Relaxed structures: Hf2ZrNbO8

A uniaxial stress strained Hf2ZrNbO8 along [100]. Positive strain is tensile. Indices refer to the conventional cell of the ordered crystal (Pmm2). On the tetragonal axes of the simpler crystal in which Nb and Hf aren't told apart, [100] is of the type <100>. The atoms and the rest of the lattice relaxed, so that the only stress is the imposed one.

Hf2ZrNbO8 (Pmm2), -1% uniaxial strain along [100], relaxed in PBEsol (VASP):
{"group": "Pmm2", "cell": {"a": 3.52, "b": 3.576, "c": 10.204}, "sites": [["Hf", "1a", 0, 0, 0.9985], ["Hf", "1d", 0.5, 0.5, 0.2487], ["Nb", "1d", 0.5, 0.5, 0.7502], ["O", "1b", 0, 0.5, 0.0995], ["O", "1b", 0, 0.5, 0.3516], ["O", "1b", 0, 0.5, 0.6061], ["O", "1b", 0, 0.5, 0.8495], ["O", "1c", 0.5, 0, 0.1474], ["O", "1c", 0.5, 0, 0.3974], ["O", "1c", 0.5, 0, 0.6532], ["O", "1c", 0.5, 0, 0.8952], ["Zr", "1a", 0, 0, 0.5027]]}

Hf2ZrNbO8 (Pmm2), +1% uniaxial strain along [100], relaxed in PBEsol (VASP):
{"group": "Pmm2", "cell": {"a": 3.536, "b": 3.591, "c": 10.183}, "sites": [["Hf", "1a", 0, 0, 0.0027], ["Hf", "1d", 0.5, 0.5, 0.7504], ["Nb", "1d", 0.5, 0.5, 0.2488], ["O", "1b", 0, 0.5, 0.1038], ["O", "1b", 0, 0.5, 0.3472], ["O", "1b", 0, 0.5, 0.6013], ["O", "1b", 0, 0.5, 0.8532], ["O", "1c", 0.5, 0, 0.1514], ["O", "1c", 0.5, 0, 0.3933], ["O", "1c", 0.5, 0, 0.6495], ["O", "1c", 0.5, 0, 0.8999], ["Zr", "1a", 0, 0, 0.4985]]}

Hf2ZrNbO8 (Pmm2), +2% uniaxial strain along [100], relaxed in PBEsol (VASP):
{"group": "Pmm2", "cell": {"a": 3.517, "b": 3.627, "c": 10.175}, "sites": [["Hf", "1a", 0, 0, 0.0033], ["Hf", "1d", 0.5, 0.5, 0.7499], ["Nb", "1d", 0.5, 0.5, 0.2484], ["O", "1b", 0, 0.5, 0.1033], ["O", "1b", 0, 0.5, 0.3474], ["O", "1b", 0, 0.5, 0.6007], ["O", "1b", 0, 0.5, 0.8534], ["O", "1c", 0.5, 0, 0.1518], ["O", "1c", 0.5, 0, 0.3931], ["O", "1c", 0.5, 0, 0.6501], ["O", "1c", 0.5, 0, 0.8996], ["Zr", "1a", 0, 0, 0.4991]]}

Hf2ZrNbO8 (Pmm2), +2% uniaxial strain along [100], other dimensions held, relaxed in PBEsol (VASP):
{"group": "Pmm2", "cell": {"a": 3.556, "b": 3.627, "c": 10.192}, "sites": [["Hf", "1a", 0, 0, 0.003], ["Hf", "1d", 0.5, 0.5, 0.7502], ["Nb", "1d", 0.5, 0.5, 0.2487], ["O", "1b", 0, 0.5, 0.1026], ["O", "1b", 0, 0.5, 0.3461], ["O", "1b", 0, 0.5, 0.6], ["O", "1b", 0, 0.5, 0.852], ["O", "1c", 0.5, 0, 0.1526], ["O", "1c", 0.5, 0, 0.3944], ["O", "1c", 0.5, 0, 0.6508], ["O", "1c", 0.5, 0, 0.9011], ["Zr", "1a", 0, 0, 0.4987]]}
